Relaxed structures: InGaS2

Superlattices of InGaS2 and InGaSe2 were built with (100) interfaces. Each has n planes of S and then n of Se, and n was varied. Indices refer to the conventional cell of the ordered crystal (Pmn21). Each stands free: its atoms and lattice relaxed, so the two kinds of layer share one in-plane lattice. The two pure crystals are given unstrained, in the same structure.

InGaSeS (Pm), 1 + 1 superlattice, relaxed in PBEsol (GPAW):
{"group": "Pm", "cell": {"a": 4.406, "b": 3.887, "c": 10.432, "beta": 91.01}, "sites": [["Ga", "1a", 0.8631, 0, 0.6264], ["Ga", "1b", 0.3853, 0.5, 0.3795], ["In", "1a", 0.116, 0, 0.8555], ["In", "1b", 0.5808, 0.5, 0.1394], ["S", "1b", 0.4845, 0.5, 0.8975], ["S", "1b", 0.5454, 0.5, 0.5958], ["Se", "1a", 0.0315, 0, 0.404], ["Se", "1a", 0.9935, 0, 0.1019]]}

InGaSeS (Pm), 3 + 3 superlattice, relaxed in PBEsol (GPAW):
{"group": "Pm", "cell": {"a": 4.391, "b": 11.677, "c": 10.448, "beta": 90.34}, "sites": [["Ga", "1a", 0.1268, 0, 0.377], ["Ga", "1b", 0.6257, 0.5, 0.6244], ["Ga", "2c", 0.1313, 0.3257, 0.3747], ["Ga", "2c", 0.6207, 0.1594, 0.6217], ["In", "1a", 0.9037, 0, 0.1404], ["In", "1b", 0.399, 0.5, 0.8562], ["In", "2c", 0.4108, 0.16, 0.8601], ["In", "2c", 0.8912, 0.3264, 0.1441], ["S", "1a", 0.0201, 0, 0.9014], ["S", "1a", 0.9547, 0, 0.5906], ["S", "2c", 0.4554, 0.1621, 0.4066], ["S", "2c", 0.5176, 0.1616, 0.1006], ["Se", "1b", 0.4694, 0.5, 0.3996], ["Se", "1b", 0.5009, 0.5, 0.1048], ["Se", "2c", 0.0033, 0.3283, 0.8966], ["Se", "2c", 0.9697, 0.3289, 0.5983]]}
